Relaxed structures from a DFT study of interstitial Mg in GaSb (F-43m)

They can include metastable forms and reference structures, such as a clean host or a free molecule. Learned potentials proposed many of the starting structures, and made any amorphous part.

A periodic cell (Ga27MgSb27, charge +2), relaxed in r2SCAN+rVV10:
55
Lattice="9.157 0 -9.157 0 9.157 -9.157 9.157 9.157 0" pbc="T T T"
Sb 10.649 10.668 -16.796
Sb 13.7 13.737 -16.818
Sb 16.763 16.786 -16.782
Ga 12.16 9.146 -15.282
Ga 18.298 15.276 -15.278
Sb 10.662 7.623 -13.734
Sb 7.593 10.7 -13.731
Sb 13.71 10.656 -13.736
Sb 10.633 13.74 -13.745
Mg 13.711 13.743 -13.742
Sb 16.79 13.735 -13.721
Sb 13.711 16.822 -13.728
Ga 9.13 9.163 -12.256
Ga 12.187 6.107 -12.213
Ga 15.259 9.147 -12.183
Ga 18.299 12.178 -12.179
Ga 6.171 6.201 -12.114
Ga 12.111 12.144 -12.131
Sb 10.668 4.577 -10.693
Sb 13.709 7.625 -10.689
Sb 4.553 10.698 -10.694
Sb 16.772 10.667 -10.668
Sb 7.599 13.74 -10.691
Sb 10.658 16.787 -10.672
Sb 7.674 7.7 -10.603
Sb 10.609 10.641 -10.642
Sb 13.724 13.732 -10.649
Ga 12.156 3.024 -9.165
Ga 9.129 6.04 -9.152
Ga 15.257 6.127 -9.165
Ga 18.286 9.137 -9.151
Ga 12.226 9.167 -9.163
Ga 9.127 12.249 -9.159
Ga 6.019 9.162 -9.149
Ga 15.264 12.176 -9.138
Ga 12.164 15.272 -9.143
Sb 10.587 7.695 -7.7
Sb 7.647 10.633 -7.68
Sb 7.593 4.575 -7.611
Sb 4.549 7.617 -7.617
Sb 13.705 10.693 -7.616
Sb 10.664 13.729 -7.621
Ga 12.098 6.208 -6.191
Ga 6.159 12.138 -6.183
Ga 9.127 3.024 -6.127
Ga 3.034 3.064 -6.093
Ga 6.074 6.104 -6.091
Ga 9.124 9.163 -6.058
Ga 15.257 9.17 -6.122
Sb 4.551 4.587 -4.575
Sb 7.599 7.622 -4.573
Sb 10.667 10.692 -4.579
Ga 6.073 3.07 -3.055
Ga 9.127 6.127 -3.03
Ga 12.157 9.169 -3.025

A periodic cell (Ga27MgSb27), relaxed in r2SCAN+rVV10:
55
Lattice="9.157 0 -9.157 0 9.157 -9.157 9.157 9.157 0" pbc="T T T"
Sb 10.663 10.704 -16.778
Sb 13.747 13.709 -16.768
Sb 16.779 16.81 -16.763
Ga 9.133 6.137 -15.217
Ga 6.086 9.156 -15.23
Ga 12.195 9.193 -15.244
Mg 13.707 13.628 -13.756
Sb 16.754 13.687 -13.774
Sb 10.668 7.677 -13.706
Sb 7.61 10.693 -13.708
Sb 13.713 10.752 -13.725
Sb 10.68 13.714 -13.715
Sb 13.698 16.761 -13.734
Ga 9.149 3.078 -12.196
Ga 12.2 6.15 -12.188
Ga 3.05 9.158 -12.186
Ga 9.116 9.155 -12.188
Ga 15.254 9.212 -12.196
Ga 6.136 6.101 -12.139
Ga 12.009 11.982 -12.067
Sb 10.681 4.606 -10.673
Sb 7.619 7.633 -10.666
Sb 13.719 7.688 -10.668
Sb 4.581 10.692 -10.667
Sb 16.786 10.717 -10.659
Sb 13.671 13.688 -10.68
Sb 7.597 13.809 -10.696
Sb 10.677 16.805 -10.656
Sb 10.472 10.602 -10.466
Ga 12.19 3.06 -9.153
Ga 9.145 6.104 -9.15
Ga 6.115 9.168 -9.161
Ga 9.141 0.021 -9.142
Ga 6.096 3.076 -9.133
Ga 3.077 6.144 -9.143
Ga 15.233 6.153 -9.132
Ga 12.218 9.197 -9.116
Ga 9.163 12.391 -9.134
Sb 7.855 10.602 -7.807
Sb 10.629 7.712 -7.665
Sb 7.618 4.61 -7.61
Sb 4.586 7.69 -7.616
Sb 13.734 10.709 -7.589
Sb 10.714 13.816 -7.572
Ga 6.221 11.96 -6.283
Ga 12.086 6.143 -6.222
Ga 3.061 3.09 -6.069
Ga 9.127 3.059 -6.096
Ga 6.102 6.155 -6.091
Ga 9.19 9.187 -6.062
Sb 4.584 4.631 -4.551
Sb 7.629 7.685 -4.568
Sb 10.703 10.711 -4.547
Ga 9.165 6.147 -3.059
Ga 6.092 3.073 -3.033

A periodic cell (Ga27MgSb27, charge +1, atomic moments summing to 0.5 μB), relaxed in r2SCAN+rVV10:
55
Lattice="9.157 0 -9.157 0 9.157 -9.157 9.157 9.157 0" pbc="T T T"
Sb 10.648 10.675 -16.794
Sb 13.707 13.732 -16.799
Sb 16.765 16.786 -16.783
Ga 12.17 9.16 -15.268
Ga 18.297 15.271 -15.268
Sb 10.658 7.636 -13.729
Sb 7.598 10.693 -13.73
Sb 13.709 10.695 -13.736
Sb 10.653 13.731 -13.737
Mg 13.707 13.716 -13.742
Sb 16.778 13.728 -13.737
Sb 13.705 16.809 -13.733
Ga 12.181 6.11 -12.21
Ga 9.126 9.161 -12.233
Ga 15.247 9.162 -12.196
Ga 18.293 12.194 -12.191
Ga 6.16 6.175 -12.126
Ga 12.088 12.097 -12.114
Sb 10.662 4.583 -10.684
Sb 13.707 7.633 -10.688
Sb 4.556 10.693 -10.687
Sb 16.769 10.678 -10.671
Sb 7.596 13.747 -10.694
Sb 13.708 13.729 -10.665
Sb 10.658 16.787 -10.672
Sb 7.649 7.685 -10.629
Sb 10.573 10.627 -10.592
Ga 12.165 3.036 -9.16
Ga 9.128 6.068 -9.153
Ga 15.246 6.123 -9.16
Ga 18.284 9.146 -9.154
Ga 6.046 9.163 -9.152
Ga 12.217 9.166 -9.153
Ga 9.131 12.259 -9.156
Ga 15.251 12.196 -9.146
Ga 12.176 15.272 -9.145
Sb 10.598 7.704 -7.687
Sb 7.698 10.626 -7.712
Sb 7.6 4.581 -7.617
Sb 4.553 7.635 -7.62
Sb 13.712 10.691 -7.617
Sb 10.67 13.742 -7.617
Ga 12.091 6.19 -6.201
Ga 6.17 12.097 -6.205
Ga 9.129 3.037 -6.116
Ga 6.075 6.11 -6.098
Ga 9.133 9.164 -6.068
Ga 15.251 9.163 -6.114
Ga 12.188 12.215 -6.095
Sb 4.55 4.589 -4.575
Sb 7.601 7.631 -4.575
Sb 10.668 10.69 -4.571
Ga 6.073 3.063 -3.055
Ga 9.134 6.121 -3.041
Ga 12.168 9.163 -3.03

A periodic cell (Ga27MgSb27, charge +2), relaxed in r2SCAN+rVV10:
55
Lattice="9.157 0 -9.157 0 9.157 -9.157 9.157 9.157 0" pbc="T T T"
Ga 9.187 9.164 -18.279
Sb 10.725 10.695 -16.795
Sb 13.767 13.742 -16.797
Sb 16.815 16.782 -16.795
Ga 6.151 9.14 -15.257
Ga 12.243 15.253 -15.28
Ga 12.223 9.169 -15.244
Ga 9.197 12.169 -15.238
Sb 13.772 10.698 -13.756
Sb 10.721 13.733 -13.757
Sb 16.815 13.745 -13.754
Sb 13.763 16.778 -13.759
Sb 10.717 7.63 -13.741
Sb 7.664 10.66 -13.74
Ga 6.146 6.118 -12.232
Ga 12.228 6.122 -12.203
Ga 9.186 9.134 -12.222
Ga 3.146 9.169 -12.219
Ga 15.252 9.169 -12.207
Ga 6.184 12.178 -12.195
Ga 12.208 12.176 -12.235
Ga 9.21 15.215 -12.203
Sb 10.724 4.583 -10.682
Sb 7.659 7.627 -10.703
Sb 13.771 7.623 -10.682
Sb 4.623 10.7 -10.673
Sb 10.698 10.671 -10.706
Sb 16.863 10.656 -10.731
Sb 7.665 13.744 -10.675
Sb 13.75 13.729 -10.728
Sb 10.677 16.856 -10.741
Ga 9.196 6.121 -9.191
Ga 12.21 9.139 -9.197
Ga 6.179 9.171 -9.183
Ga 15.356 12.146 -9.232
Ga 3.09 12.22 -9.156
Ga 9.186 12.181 -9.184
Ga 6.135 15.257 -9.154
Ga 12.169 15.338 -9.24
Sb 13.759 10.649 -7.653
Mg 4.653 4.629 -7.601
Sb 7.707 4.58 -7.626
Sb 10.723 7.62 -7.648
Sb 4.621 7.673 -7.638
Sb 7.666 10.697 -7.627
Sb 10.689 13.736 -7.646
Ga 0.029 6.124 -6.094
Ga 9.217 9.167 -6.147
Ga 6.136 12.225 -6.12
Ga 6.242 6.202 -6.014
Ga 12.188 12.148 -6.049
Sb 4.636 4.579 -4.545
Sb 7.736 7.703 -4.512
Sb 10.692 10.656 -4.542
Ga 0.036 3.098 -3.064

A periodic cell (Ga27MgSb27), relaxed in r2SCAN+rVV10:
55
Lattice="9.157 0 -9.157 0 9.157 -9.157 9.157 9.157 0" pbc="T T T"
Sb 10.618 10.657 -16.878
Sb 13.716 13.729 -16.825
Sb 16.883 16.714 -16.723
Ga 15.257 18.234 -15.317
Sb 16.717 13.708 -13.914
Sb 13.682 10.6 -13.832
Sb 7.555 10.663 -13.775
Sb 10.633 13.679 -13.781
Sb 13.676 16.753 -13.797
Sb 11.333 8.374 -13.097
Mg 9.332 6.399 -12.518
Ga 12.133 12.087 -12.295
Ga 18.167 12.157 -12.299
Ga 15.148 15.109 -12.325
Ga 8.999 9.229 -12.102
Sb 4.502 10.68 -10.781
Sb 13.667 13.604 -10.778
Sb 10.626 16.742 -10.753
Sb 10.606 4.483 -10.711
Sb 7.409 7.572 -10.693
Sb 16.718 10.608 -10.739
Sb 7.601 13.694 -10.71
Sb 13.791 7.545 -10.607
Sb 10.629 10.69 -10.622
Ga 12.174 15.165 -9.299
Ga 9.063 6.075 -9.181
Ga 12.182 9.091 -9.186
Ga 5.973 9.214 -9.162
Ga 15.2 12.126 -9.21
Ga 3.052 12.167 -9.16
Ga 9.145 12.248 -9.129
Ga 6.192 15.232 -9.105
Sb 4.53 7.544 -7.772
Sb 7.557 4.507 -7.681
Sb 10.619 7.594 -7.674
Sb 13.702 10.613 -7.651
Sb 7.603 10.671 -7.684
Sb 10.678 13.784 -7.662
Ga 3.013 9.079 -6.305
Ga 9.111 3.005 -6.153
Ga 6.049 6.074 -6.174
Ga 6.015 12.113 -6.174
Ga 12.155 12.173 -6.192
Ga 12.145 6.056 -6.15
Ga 9.092 9.118 -6.143
Ga 0.398 6.351 -5.955
Sb 4.505 4.555 -4.652
Sb 7.569 7.582 -4.631
Sb 10.62 10.673 -4.642
Ga 6.05 3.069 -3.113
Ga 9.1 6.049 -3.11
Ga 6.03 9.086 -3.098
Ga 12.132 9.115 -3.123
Ga 3.099 6.046 -3.011
Ga 9.088 9.092 -0.057

A periodic cell (Ga64MgSb64, charge +1, atomic moments summing to 0.5 μB), relaxed in r2SCAN+rVV10:
129
Lattice="-12.2093 0 12.2093 0 12.2093 12.2093 -12.2093 12.2093 0" pbc="T T T"
Ga -3.043 3.037 0.007
Ga -6.088 6.08 0.008
Ga -12.213 12.209 0.006
Ga -0.006 3.036 3.044
Ga -15.254 12.208 3.047
Ga -6.099 3.048 3.052
Ga -9.156 6.102 3.056
Ga -3.053 6.093 3.053
Ga -6.106 9.149 3.057
Ga -12.207 9.158 3.052
Ga -9.162 12.203 3.053
Sb -4.581 4.578 4.582
Sb -7.63 7.628 4.58
Sb -10.68 10.679 4.58
Sb -13.736 13.732 4.579
Ga -6.087 0.003 6.09
Ga -3.051 3.047 6.1
Ga -9.155 3.052 6.105
Ga -12.207 6.102 6.105
Ga -6.106 6.103 6.107
Ga -3.056 9.15 6.107
Ga -15.252 9.163 6.088
Ga -9.155 9.151 6.106
Ga -12.208 12.203 6.098
Ga -6.106 12.203 6.106
Ga -9.172 15.248 6.091
Ga -12.218 18.288 6.09
Sb -7.63 4.576 7.631
Sb -10.681 7.628 7.63
Sb -4.578 7.628 7.632
Sb -13.731 10.678 7.629
Sb -7.63 10.68 7.631
Sb -16.787 13.737 7.63
Sb -10.683 13.73 7.633
Sb -13.74 16.784 7.633
Ga -15.237 12.224 9.139
Ga -12.231 15.235 9.146
Ga -9.173 0.003 9.175
Ga -12.208 3.047 9.161
Ga -6.104 3.05 9.156
Ga -15.251 6.078 9.174
Ga -9.154 6.102 9.155
Ga -3.055 6.101 9.158
Ga -12.205 9.149 9.153
Ga -18.222 9.228 9.241
Ga -6.105 9.151 9.155
Ga -9.154 12.202 9.155
Ga -3.053 12.204 9.162
Ga -6.09 15.248 9.171
Ga -12.218 21.372 9.175
Ga -9.251 18.201 9.255
Sb -10.679 4.577 10.68
Sb -13.732 7.629 10.681
Sb -7.629 7.628 10.682
Sb -10.679 10.677 10.679
Sb -4.579 10.678 10.681
Sb -16.727 10.753 10.737
Sb -19.839 13.735 10.682
Sb -13.736 13.732 10.686
Sb -7.633 13.732 10.683
Sb -16.79 16.787 10.681
Sb -13.74 19.836 10.684
Sb -10.778 16.721 10.765
Ga -12.209 6.092 12.207
Ga -6.103 6.102 12.207
Ga -15.245 9.139 12.222
Ga -9.153 9.15 12.204
Ga -18.327 12.221 12.229
Ga -12.203 12.202 12.201
Ga -6.097 12.204 12.207
Ga -9.149 15.241 12.224
Ga -21.369 15.255 12.208
Ga -15.266 15.261 12.204
Ga -12.24 18.319 12.24
Ga -15.259 21.364 12.208
Ga -9.172 21.372 12.216
Sb -13.735 4.575 13.736
Sb -16.788 7.63 13.737
Sb -10.681 7.628 13.731
Sb -19.839 10.677 13.738
Sb -13.735 10.687 13.734
Sb -7.629 10.678 13.731
Sb -22.89 13.733 13.734
Sb -16.784 13.731 13.732
Sb -10.685 13.733 13.735
Sb -4.578 13.732 13.737
Sb -19.836 16.783 13.73
Sb -13.736 16.778 13.735
Sb -7.634 16.784 13.737
Sb -16.784 19.837 13.729
Sb -10.684 19.837 13.74
Sb -13.735 22.888 13.734
Ga -9.173 6.077 15.248
Ga -12.225 9.136 15.243
Ga -6.085 9.163 15.25
Ga -9.138 12.223 15.239
Ga -18.322 15.235 15.238
Ga -15.23 18.32 15.23
Ga -15.268 12.201 15.267
Ga -12.205 15.263 15.265
Sb -10.739 10.746 16.728
Sb -16.701 16.719 16.693
Sb -13.737 7.629 16.789
Sb -16.791 10.678 16.791
Sb -19.837 13.731 16.787
Sb -13.734 13.732 16.783
Sb -7.629 13.736 16.788
Sb -22.9 16.775 16.78
Sb -10.681 16.789 16.79
Sb -19.84 19.829 16.768
Sb -13.73 19.837 16.785
Sb -16.782 22.893 16.782
Ga -9.238 9.227 18.226
Ga -18.215 18.199 18.214
Ga -12.229 12.222 18.328
Ga -15.242 15.239 18.319
Sb -13.739 10.678 19.841
Sb -16.786 13.733 19.836
Sb -10.682 13.736 19.839
Sb -19.839 16.778 19.84
Sb -13.732 16.783 19.837
Sb -22.906 19.832 19.839
Mg -19.838 19.811 19.836
Sb -16.773 19.827 19.84
Sb -19.839 22.903 19.841
Sb -13.733 13.731 22.891
Sb -16.779 16.773 22.901
Sb -19.835 19.831 22.902
Sb -22.898 22.893 22.898

A periodic cell (Ga64MgSb64, charge +2), relaxed in r2SCAN+rVV10:
129
Lattice="-12.2093 0 12.2093 0 12.2093 12.2093 -12.2093 12.2093 0" pbc="T T T"
Ga -0.007 0.006 0.009
Ga -3.037 3.036 0.013
Ga -6.075 6.076 0.018
Ga -9.181 9.181 0.018
Ga -3.04 0.007 3.041
Ga -0.01 3.037 3.038
Ga -6.096 3.053 3.054
Ga -9.153 6.107 3.062
Ga -3.052 6.096 3.054
Ga -12.207 9.164 3.054
Ga -6.106 9.154 3.063
Ga -9.165 12.207 3.054
Sb -4.578 4.578 4.579
Sb -7.629 7.63 4.583
Sb -10.681 10.681 4.58
Sb -13.735 13.734 4.58
Ga -6.077 0.019 6.078
Ga -9.153 3.063 6.107
Ga -3.052 3.053 6.097
Ga -12.2 6.106 6.107
Ga -6.103 6.104 6.104
Ga -0.016 6.076 6.077
Ga -15.24 9.182 6.079
Ga -9.156 9.156 6.104
Ga -3.062 9.154 6.107
Ga -12.208 12.208 6.097
Ga -6.106 12.2 6.106
Ga -9.182 15.242 6.077
Sb -7.629 4.583 7.63
Sb -10.678 7.63 7.63
Sb -4.583 7.63 7.63
Sb -13.726 10.681 7.634
Sb -7.629 10.677 7.63
Sb -16.788 13.743 7.634
Sb -10.68 13.726 7.633
Sb -13.743 16.789 7.633
Ga -15.241 12.228 9.135
Ga -12.225 15.244 9.133
Ga -9.182 0.019 9.183
Ga -12.206 3.053 9.166
Ga -6.106 3.063 9.155
Ga -15.242 6.075 9.184
Ga -9.156 6.104 9.157
Ga -3.062 6.107 9.154
Ga -18.23 9.236 9.236
Ga -12.199 9.154 9.155
Ga -6.104 9.156 9.157
Ga -0.018 9.182 9.182
Ga -9.153 12.199 9.154
Ga -3.053 12.207 9.166
Ga -6.076 15.242 9.183
Ga -9.233 18.235 9.234
Sb -10.681 4.58 10.682
Sb -13.727 7.632 10.681
Sb -7.63 7.63 10.678
Sb -16.731 10.739 10.737
Sb -10.684 10.684 10.684
Sb -4.58 10.681 10.682
Sb -19.836 13.743 10.681
Sb -13.733 13.736 10.687
Sb -7.632 13.726 10.681
Sb -10.735 16.733 10.735
Sb -16.786 16.787 10.684
Sb -13.743 19.836 10.681
Ga -9.165 3.053 12.207
Ga -12.208 6.097 12.209
Ga -6.106 6.107 12.2
Ga -15.243 9.135 12.226
Ga -9.154 9.154 12.199
Ga -3.052 9.165 12.207
Ga -18.335 12.227 12.227
Ga -12.207 12.207 12.207
Ga -6.096 12.208 12.209
Ga -9.133 15.244 12.225
Ga -15.264 15.265 12.206
Ga -12.223 18.336 12.225
Sb -13.734 4.579 13.735
Sb -16.788 7.632 13.743
Sb -10.68 7.633 13.727
Sb -19.836 10.681 13.743
Sb -13.735 10.686 13.735
Sb -7.633 10.681 13.727
Sb -22.888 13.732 13.733
Sb -16.781 13.734 13.734
Sb -10.687 13.737 13.734
Sb -4.579 13.733 13.737
Sb -19.836 16.788 13.726
Sb -13.732 16.781 13.732
Sb -7.632 16.789 13.743
Sb -16.787 19.836 13.725
Sb -10.68 19.836 13.743
Sb -13.733 22.888 13.734
Ga -9.182 6.076 15.242
Ga -12.226 9.135 15.243
Ga -6.077 9.183 15.241
Ga -9.134 12.229 15.241
Ga -18.335 15.242 15.241
Ga -15.239 18.336 15.24
Ga -15.264 12.207 15.265
Ga -12.205 15.266 15.264
Sb -10.737 10.74 16.731
Sb -16.725 16.728 16.727
Sb -19.837 19.839 16.75
Sb -13.741 7.632 16.789
Sb -16.786 10.684 16.786
Sb -19.836 13.726 16.788
Sb -13.733 13.735 16.781
Sb -7.633 13.743 16.789
Sb -22.903 16.773 16.774
Sb -10.683 16.787 16.786
Sb -13.725 19.836 16.788
Sb -16.777 22.901 16.778
Ga -9.235 9.239 18.23
Ga -18.228 18.23 18.229
Ga -12.226 12.228 18.336
Ga -15.241 15.242 18.336
Sb -13.742 10.681 19.837
Sb -16.787 13.726 19.837
Sb -10.68 13.743 19.837
Sb -19.837 16.751 19.837
Sb -13.725 16.788 19.837
Sb -22.925 19.842 19.837
Mg -19.836 19.838 19.833
Sb -16.749 19.839 19.838
Sb -19.838 22.928 19.84
Sb -13.732 13.732 22.889
Sb -16.773 16.773 22.905
Sb -19.836 19.84 22.926
Sb -22.899 22.9 22.9

A periodic cell (Ga27MgSb27, charge +2), relaxed in r2SCAN+rVV10:
55
Lattice="9.157 0 -9.157 0 9.157 -9.157 9.157 9.157 0" pbc="T T T"
Sb 13.757 13.72 -16.793
Sb 16.791 16.755 -16.802
Sb 10.621 10.731 -16.743
Ga 12.22 9.14 -15.227
Sb 10.674 7.602 -13.757
Sb 7.628 10.619 -13.76
Sb 10.736 13.701 -13.759
Sb 16.795 13.728 -13.756
Sb 13.753 16.752 -13.766
Sb 13.759 10.682 -13.749
Ga 9.168 9.129 -12.22
Ga 12.216 12.163 -12.206
Ga 15.267 15.237 -12.235
Sb 4.637 10.725 -10.768
Sb 10.593 16.679 -10.808
Sb 10.665 4.56 -10.725
Sb 7.629 7.602 -10.716
Sb 13.734 7.597 -10.708
Sb 10.693 10.64 -10.702
Sb 16.783 10.672 -10.726
Sb 7.631 13.695 -10.657
Sb 13.748 13.712 -10.718
Ga 12.208 3.095 -9.176
Ga 9.164 6.094 -9.192
Mg 3.033 9.116 -9.185
Ga 6.158 9.142 -9.17
Ga 12.21 9.111 -9.188
Ga 9.187 12.159 -9.177
Ga 15.236 12.157 -9.19
Ga 12.207 15.197 -9.184
Sb 7.627 4.539 -7.709
Sb 10.689 7.596 -7.665
Sb 13.726 10.638 -7.67
Sb 4.663 7.531 -7.57
Sb 7.644 10.678 -7.634
Sb 10.674 13.71 -7.646
Ga 9.184 9.13 -6.154
Ga 12.207 12.159 -6.16
Ga 12.218 6.097 -6.142
Ga 15.25 9.13 -6.148
Ga 6.121 12.201 -6.116
Ga 9.159 15.239 -6.126
Ga 9.069 3.117 -6.041
Ga 6.205 5.972 -6.032
Sb 4.528 4.542 -4.609
Sb 7.63 7.658 -4.609
Sb 10.668 10.676 -4.615
Ga 6.184 3.112 -3.16
Ga 9.046 5.967 -3.185
Ga 3.044 6.093 -3.068
Ga 6.085 9.133 -3.057
Ga 12.208 9.134 -3.14
Ga 9.151 12.192 -3.086
Ga 6.097 6.097 -0.018
Ga 9.11 9.135 -0.032

A periodic cell (Ga27MgSb27, charge +2), relaxed in HSE06:
55
Lattice="9.157 0 -9.157 0 9.157 -9.157 9.157 9.157 0" pbc="T T T"
Sb 10.649 10.668 -16.796
Sb 13.7 13.737 -16.818
Sb 16.763 16.786 -16.782
Ga 12.16 9.146 -15.282
Ga 18.298 15.276 -15.278
Sb 10.662 7.623 -13.734
Sb 7.593 10.7 -13.731
Sb 13.71 10.656 -13.736
Sb 10.633 13.74 -13.745
Mg 13.711 13.743 -13.742
Sb 16.79 13.735 -13.721
Sb 13.711 16.822 -13.728
Ga 9.13 9.163 -12.256
Ga 12.187 6.107 -12.213
Ga 15.259 9.147 -12.183
Ga 18.299 12.178 -12.179
Ga 6.171 6.201 -12.114
Ga 12.111 12.144 -12.131
Sb 10.668 4.577 -10.693
Sb 13.709 7.625 -10.689
Sb 4.553 10.698 -10.694
Sb 16.772 10.667 -10.668
Sb 7.599 13.74 -10.691
Sb 10.658 16.787 -10.672
Sb 7.674 7.7 -10.603
Sb 10.609 10.641 -10.642
Sb 13.724 13.732 -10.649
Ga 12.156 3.024 -9.165
Ga 9.129 6.04 -9.152
Ga 15.257 6.127 -9.165
Ga 18.286 9.137 -9.151
Ga 12.226 9.167 -9.163
Ga 9.127 12.249 -9.159
Ga 6.019 9.162 -9.149
Ga 15.264 12.176 -9.138
Ga 12.164 15.272 -9.143
Sb 10.587 7.695 -7.7
Sb 7.647 10.633 -7.68
Sb 7.593 4.575 -7.611
Sb 4.549 7.617 -7.617
Sb 13.705 10.693 -7.616
Sb 10.664 13.729 -7.621
Ga 12.098 6.208 -6.191
Ga 6.159 12.138 -6.183
Ga 9.127 3.024 -6.127
Ga 3.034 3.064 -6.093
Ga 6.074 6.104 -6.091
Ga 9.124 9.163 -6.058
Ga 15.257 9.17 -6.122
Sb 4.551 4.587 -4.575
Sb 7.599 7.622 -4.573
Sb 10.667 10.692 -4.579
Ga 6.073 3.07 -3.055
Ga 9.127 6.127 -3.03
Ga 12.157 9.169 -3.025

A periodic cell (Ga27MgSb27, charge +1, net moment 1 μB), relaxed in HSE06:
55
Lattice="9.157 0 -9.157 0 9.157 -9.157 9.157 9.157 0" pbc="T T T"
Sb 10.648 10.675 -16.794
Sb 13.707 13.732 -16.799
Sb 16.765 16.786 -16.783
Ga 12.17 9.16 -15.268
Ga 18.297 15.271 -15.268
Sb 10.658 7.636 -13.729
Sb 7.598 10.693 -13.73
Sb 13.709 10.695 -13.736
Sb 10.653 13.731 -13.737
Mg 13.707 13.716 -13.742
Sb 16.778 13.728 -13.737
Sb 13.705 16.809 -13.733
Ga 12.181 6.11 -12.21
Ga 9.126 9.161 -12.233
Ga 15.247 9.162 -12.196
Ga 18.293 12.194 -12.191
Ga 6.16 6.175 -12.126
Ga 12.088 12.097 -12.114
Sb 10.662 4.583 -10.684
Sb 13.707 7.633 -10.688
Sb 4.556 10.693 -10.687
Sb 16.769 10.678 -10.671
Sb 7.596 13.747 -10.694
Sb 13.708 13.729 -10.665
Sb 10.658 16.787 -10.672
Sb 7.649 7.685 -10.629
Sb 10.573 10.627 -10.592
Ga 12.165 3.036 -9.16
Ga 9.128 6.068 -9.153
Ga 15.246 6.123 -9.16
Ga 18.284 9.146 -9.154
Ga 6.046 9.163 -9.152
Ga 12.217 9.166 -9.153
Ga 9.131 12.259 -9.156
Ga 15.251 12.196 -9.146
Ga 12.176 15.272 -9.145
Sb 10.598 7.704 -7.687
Sb 7.698 10.626 -7.712
Sb 7.6 4.581 -7.617
Sb 4.553 7.635 -7.62
Sb 13.712 10.691 -7.617
Sb 10.67 13.742 -7.617
Ga 12.091 6.19 -6.201
Ga 6.17 12.097 -6.205
Ga 9.129 3.037 -6.116
Ga 6.075 6.11 -6.098
Ga 9.133 9.164 -6.068
Ga 15.251 9.163 -6.114
Ga 12.188 12.215 -6.095
Sb 4.55 4.589 -4.575
Sb 7.601 7.631 -4.575
Sb 10.668 10.69 -4.571
Ga 6.073 3.063 -3.055
Ga 9.134 6.121 -3.041
Ga 12.168 9.163 -3.03

A periodic cell (Ga27MgSb27), relaxed in HSE06:
55
Lattice="9.157 0 -9.157 0 9.157 -9.157 9.157 9.157 0" pbc="T T T"
Sb 10.665 10.703 -16.776
Sb 13.738 13.714 -16.76
Sb 16.777 16.807 -16.768
Ga 9.135 6.133 -15.218
Ga 6.091 9.158 -15.237
Ga 12.199 9.191 -15.24
Mg 13.708 13.631 -13.752
Sb 16.753 13.69 -13.769
Sb 10.665 7.677 -13.704
Sb 7.61 10.698 -13.712
Sb 13.712 10.758 -13.728
Sb 10.688 13.714 -13.711
Sb 13.706 16.767 -13.735
Ga 9.148 3.074 -12.192
Ga 12.2 6.148 -12.187
Ga 3.051 9.158 -12.186
Ga 9.116 9.163 -12.184
Ga 15.245 9.209 -12.201
Ga 6.148 6.108 -12.134
Ga 12.016 11.972 -12.063
Sb 10.678 4.608 -10.672
Sb 7.622 7.644 -10.666
Sb 13.716 7.689 -10.663
Sb 4.579 10.699 -10.668
Sb 16.782 10.71 -10.662
Sb 13.675 13.695 -10.689
Sb 7.603 13.808 -10.689
Sb 10.675 16.806 -10.661
Sb 10.471 10.604 -10.463
Ga 6.115 9.171 -9.162
Ga 9.143 0.018 -9.141
Ga 6.095 3.074 -9.14
Ga 12.191 3.061 -9.149
Ga 3.076 6.141 -9.145
Ga 9.144 6.109 -9.147
Ga 15.228 6.144 -9.131
Ga 12.209 9.195 -9.115
Ga 9.16 12.375 -9.133
Sb 7.849 10.6 -7.807
Sb 10.631 7.711 -7.662
Sb 7.617 4.608 -7.612
Sb 4.589 7.687 -7.615
Sb 13.733 10.71 -7.597
Sb 10.709 13.811 -7.58
Ga 6.223 11.959 -6.28
Ga 12.087 6.149 -6.212
Ga 3.057 3.083 -6.074
Ga 9.134 3.061 -6.094
Ga 6.105 6.15 -6.088
Ga 9.189 9.187 -6.071
Sb 4.579 4.627 -4.554
Sb 7.63 7.689 -4.571
Sb 10.697 10.71 -4.548
Ga 9.163 6.142 -3.062
Ga 6.096 3.076 -3.033

A periodic cell (Ga27MgSb27, charge +2), relaxed in DD-RSH-CAM:
55
Lattice="9.157 0 -9.157 0 9.157 -9.157 9.157 9.157 0" pbc="T T T"
Sb 10.649 10.668 -16.796
Sb 13.7 13.737 -16.818
Sb 16.763 16.786 -16.782
Ga 12.16 9.146 -15.282
Ga 18.298 15.276 -15.278
Sb 10.662 7.623 -13.734
Sb 7.593 10.7 -13.731
Sb 13.71 10.656 -13.736
Sb 10.633 13.74 -13.745
Mg 13.711 13.743 -13.742
Sb 16.79 13.735 -13.721
Sb 13.711 16.822 -13.728
Ga 9.13 9.163 -12.256
Ga 12.187 6.107 -12.213
Ga 15.259 9.147 -12.183
Ga 18.299 12.178 -12.179
Ga 6.171 6.201 -12.114
Ga 12.111 12.144 -12.131
Sb 10.668 4.577 -10.693
Sb 13.709 7.625 -10.689
Sb 4.553 10.698 -10.694
Sb 16.772 10.667 -10.668
Sb 7.599 13.74 -10.691
Sb 10.658 16.787 -10.672
Sb 7.674 7.7 -10.603
Sb 10.609 10.641 -10.642
Sb 13.724 13.732 -10.649
Ga 12.156 3.024 -9.165
Ga 9.129 6.04 -9.152
Ga 15.257 6.127 -9.165
Ga 18.286 9.137 -9.151
Ga 12.226 9.167 -9.163
Ga 9.127 12.249 -9.159
Ga 6.019 9.162 -9.149
Ga 15.264 12.176 -9.138
Ga 12.164 15.272 -9.143
Sb 10.587 7.695 -7.7
Sb 7.647 10.633 -7.68
Sb 7.593 4.575 -7.611
Sb 4.549 7.617 -7.617
Sb 13.705 10.693 -7.616
Sb 10.664 13.729 -7.621
Ga 12.098 6.208 -6.191
Ga 6.159 12.138 -6.183
Ga 9.127 3.024 -6.127
Ga 3.034 3.064 -6.093
Ga 6.074 6.104 -6.091
Ga 9.124 9.163 -6.058
Ga 15.257 9.17 -6.122
Sb 4.551 4.587 -4.575
Sb 7.599 7.622 -4.573
Sb 10.667 10.692 -4.579
Ga 6.073 3.07 -3.055
Ga 9.127 6.127 -3.03
Ga 12.157 9.169 -3.025
